Computed properties of Mg2TiSn3O10 (Cm)

Mg2TiSn3O10 was derived from MgTi2O5 (Cmcm) by replacing 75% of the Ti by Sn in an ordered pattern.

Quantum ESPRESSO relaxed the cell in LDA, with GBRV 1.5 ultrasoft LDA pseudopotentials, cutoffs of 60 Ry for the orbitals and 480 Ry for the density, and Gaussian smearing of 0.02 eV. That geometry also served for r2SCAN (VASP). A copy was also relaxed with the machine-learned potential SevenNet-l3i5.

Computing times, on virtual CPUs of a shared server
Method | k-points | One run
LDA (Quantum ESPRESSO) | 7×7×3 | 3 min on 16 CPUs
r2SCAN (VASP) | 7×7×3 | not given
SevenNet-l3i5 | n/a | 1.1 s on 1 CPU
One run is the wall time to compute the 16-atom cell from scratch, at fixed geometry with those k-points, plus any analysis of its bands, orbitals and charges, which differs between methods.

The crystal is monoclinic (Cm). Its primitive cell in extended XYZ format, in Å:
16
Lattice="1.9314 -5.0604 -0.0195 1.9314 5.0604 0.0195 0 0.0398 10.0921" pbc="T T T"
O 1.931 -1.971 0.589
O 1.931 1.991 9.456
O 1.931 1.971 5.746
O 1.931 -1.979 4.378
O 1.931 -4.486 1.07
O 1.931 4.737 8.925
O 1.931 2.77 2.519
O 1.931 -2.778 7.614
O 1.931 -4.52 3.864
O 1.931 4.512 6.25
Mg 1.931 -3.151 2.487
Mg 1.931 3.157 7.642
Sn 1.931 3.703 0.669
Sn 1.931 3.69 4.386
Sn 1.931 -3.694 5.744
Ti 1.931 -3.633 9.397

Property | Method and value
Band gap (eV) | LDA gives 2.77, r2SCAN gives 3.44
Formation energy (eV/atom) | LDA gives −2.487, SevenNet-l3i5 gives −2.143
Volume per atom (Å³) | LDA gives 12.33, SevenNet-l3i5 gives 13.07
Bulk modulus (GPa) | SevenNet-l3i5 gives 135

In LDA the gap is indirect; the valence edge is mainly O p; the conduction edge is mainly Sn s and O s.

At 0 K, SevenNet-l3i5 finds no imaginary vibration in a supercell of 64 atoms. Its LDA energy of mixing from MgTi2O5 and MgSn2O5 in the Cmcm structure is +22 meV/atom.